Relaxed structures: Pt2Pd3

In Pt2Pd3, every Pd atom was replaced by Li, Ag or Au. Each began in the structure of Pt2Pd3, and the atoms and the lattice relaxed within its symmetry.

Pt2Pd3 (I4/mmm), relaxed in OFR2 (VASP):
{"group": "I4/mmm", "cell": {"a": 2.761, "c": 19.387}, "sites": [["Pd", "2a", 0, 0, 0], ["Pd", "4e", 0, 0, 0.2003], ["Pt", "4e", 0, 0, 0.3999]]}

Pt2Pd3 (I4/mmm), relaxed in HSE06 (our DFT code):
{"group": "I4/mmm", "cell": {"a": 2.795, "c": 19.108}, "sites": [["Pd", "2a", 0, 0, 0], ["Pd", "4e", 0, 0, 0.2005], ["Pt", "4e", 0, 0, 0.3996]]}

Pt2Pd3 (I4/mmm), relaxed in AM05 (SIESTA):
{"group": "I4/mmm", "cell": {"a": 2.744, "c": 19.311}, "sites": [["Pd", "2a", 0, 0, 0], ["Pd", "4e", 0, 0, 0.2002], ["Pt", "4e", 0, 0, 0.4]]}

Pt2Li3 (I4/mmm), relaxed in PBEsol (our DFT code):
{"group": "I4/mmm", "cell": {"a": 2.738, "c": 18.997}, "sites": [["Li", "2a", 0, 0, 0], ["Li", "4e", 0, 0, 0.1825], ["Pt", "4e", 0, 0, 0.4048]]}

Pt2Li3 (I4/mmm), relaxed in OFR2 (VASP):
{"group": "I4/mmm", "cell": {"a": 2.751, "c": 18.953}, "sites": [["Li", "2a", 0, 0, 0], ["Li", "4e", 0, 0, 0.182], ["Pt", "4e", 0, 0, 0.405]]}

Pt2Ag3 (I4/mmm), relaxed in OFR2 (VASP):
{"group": "I4/mmm", "cell": {"a": 2.787, "c": 20.537}, "sites": [["Ag", "2a", 0, 0, 0], ["Ag", "4e", 0, 0, 0.1987], ["Pt", "4e", 0, 0, 0.4002]]}

Pt2Ag3 (I4/mmm), relaxed in HSE06 (our DFT code):
{"group": "I4/mmm", "cell": {"a": 2.808, "c": 20.821}, "sites": [["Ag", "2a", 0, 0, 0], ["Ag", "4e", 0, 0, 0.1979], ["Pt", "4e", 0, 0, 0.4005]]}

Pt2Ag3 (I4/mmm), relaxed in AM05 (SIESTA):
{"group": "I4/mmm", "cell": {"a": 2.775, "c": 20.62}, "sites": [["Ag", "2a", 0, 0, 0], ["Ag", "4e", 0, 0, 0.1984], ["Pt", "4e", 0, 0, 0.4003]]}

Pt2Au3 (I4/mmm), relaxed in PBEsol (our DFT code):
{"group": "I4/mmm", "cell": {"a": 2.822, "c": 20.283}, "sites": [["Au", "2a", 0, 0, 0], ["Au", "4e", 0, 0, 0.1982], ["Pt", "4e", 0, 0, 0.4008]]}

Pt2Au3 (I4/mmm), relaxed in r2SCAN (our DFT code):
{"group": "I4/mmm", "cell": {"a": 2.84, "c": 20.518}, "sites": [["Au", "2a", 0, 0, 0], ["Au", "4e", 0, 0, 0.198], ["Pt", "4e", 0, 0, 0.4008]]}

Pt2Au3 (I4/mmm), relaxed in OFR2 (VASP):
{"group": "I4/mmm", "cell": {"a": 2.826, "c": 20.361}, "sites": [["Au", "2a", 0, 0, 0], ["Au", "4e", 0, 0, 0.1981], ["Pt", "4e", 0, 0, 0.4008]]}

Pt2Au3 (I4/mmm), relaxed in HSE06 (our DFT code):
{"group": "I4/mmm", "cell": {"a": 2.826, "c": 20.655}, "sites": [["Au", "2a", 0, 0, 0], ["Au", "4e", 0, 0, 0.1979], ["Pt", "4e", 0, 0, 0.4009]]}

Pt2Ag3 (I4/mmm), held on the lattice of Pt2Pd3, relaxed in PBEsol (our DFT code):
{"group": "I4/mmm", "cell": {"a": 2.754, "c": 19.381}, "sites": [["Ag", "2a", 0, 0, 0], ["Ag", "4e", 0, 0, 0.1997], ["Pt", "4e", 0, 0, 0.3998]]}

Pt2Ag3 (I4/mmm), held on the lattice of Pt2Pd3, relaxed in r2SCAN (our DFT code):
{"group": "I4/mmm", "cell": {"a": 2.776, "c": 19.488}, "sites": [["Ag", "2a", 0, 0, 0], ["Ag", "4e", 0, 0, 0.1997], ["Pt", "4e", 0, 0, 0.3998]]}

Pt2Ag3 (I4/mmm), held on the lattice of Pt2Pd3, relaxed in OFR2 (VASP):
{"group": "I4/mmm", "cell": {"a": 2.761, "c": 19.388}, "sites": [["Ag", "2a", 0, 0, 0], ["Ag", "4e", 0, 0, 0.1998], ["Pt", "4e", 0, 0, 0.3998]]}

Pt2Ag3 (I4/mmm), held on the lattice of Pt2Pd3, relaxed in HSE06 (our DFT code):
{"group": "I4/mmm", "cell": {"a": 2.795, "c": 19.109}, "sites": [["Ag", "2a", 0, 0, 0], ["Ag", "4e", 0, 0, 0.1995], ["Pt", "4e", 0, 0, 0.4]]}
